Orthorhombic Cd2Cl3Br from first principles

This crystal was modelled from Zn2Cl3Br (Pmm2) by replacing Zn by Cd.

We optimised the atoms and lattice with plane-wave r2SCAN+D3(BJ) in our DFT code, keeping the symmetry. For comparison we relaxed it with the hybrid HSE06+D3(BJ) (our DFT code) and rVV10 (our DFT code).

Computing times, on virtual CPUs of a shared AMD EPYC server
Method | k-points | One run
r2SCAN+D3(BJ) (our DFT code) | 6×6×2 | 46 s on 1 CPU
r2SCAN+D3(BJ) (VASP) | 6×6×2 | not given
rVV10 (our DFT code) | 6×6×2 | 30 s on 1 CPU
GLLB-SC (GPAW) | 6×6×2 | not given
MGGAC (VASP) | 6×6×2 | not given
TPSSh (VASP) | 3×3×1 | not given
HSE06+D3(BJ) (our DFT code) | 5×5×2 | 81 s on 1 CPU
HSE06+D3(BJ) (VASP) | 5×5×2 | not given
One run is the wall time to compute the 6-atom cell from scratch, at fixed geometry with those k-points, plus any analysis of its bands, orbitals and charges, which differs between methods. Semilocal runs correct the energies, forces and stresses of HSE06+D3(BJ) (our DFT code) and HSE06+D3(BJ) (VASP) for a coarse k-mesh, and a single run's time leaves them out.

The cell's proportions changed by 103% as it relaxed. The formation energy's elemental references include the Br2 molecule. HSE06+D3(BJ) (our DFT code): In tests on layered crystals, this functional made a layer's own lattice about 1% too small, and put the layers about 3% too close. The HSE06+D3(BJ) k-mesh is coarse, which can put its gap about 0.05 eV off.

data_Cd2Cl3Br
_symmetry_space_group_name_H-M 'Pmm2'
_symmetry_Int_Tables_number 25
_cell_length_a 3.901
_cell_length_b 5.309
_cell_length_c 7.646
_cell_angle_alpha 90
_cell_angle_beta 90
_cell_angle_gamma 90
loop_
_atom_site_label
_atom_site_fract_x
_atom_site_fract_y
_atom_site_fract_z
Cl1 0.5 0 0.6643
Cl2 0 0.5 0.8381
Cl3 0 0.5 0.3772
Cd1 0 0 0.9223
Cd2 0.5 0.5 0.5802
Br1 0.5 0 0.1493

Band gap (eV): r2SCAN+D3(BJ) gives 3.18, HSE06+D3(BJ) gives 3.84, rVV10 gives 2.17
Formation energy (eV/atom): r2SCAN+D3(BJ) gives −1.322, HSE06+D3(BJ) gives −1.229, rVV10 gives −1.199
Volume per atom (Å³): r2SCAN+D3(BJ) gives 26.39, HSE06+D3(BJ) gives 25.79, rVV10 gives 26.90
Bulk modulus (GPa): HSE06+D3(BJ) gives 24, rVV10 gives 24
Harmonic-mean electron mass (m_e): r2SCAN+D3(BJ) gives 0.360, HSE06+D3(BJ) gives 0.341, rVV10 gives 0.311

In r2SCAN+D3(BJ) the gap is indirect; the valence edge is mainly Br p.

At 0 K, r2SCAN+D3(BJ) finds no imaginary vibration at the zone centre.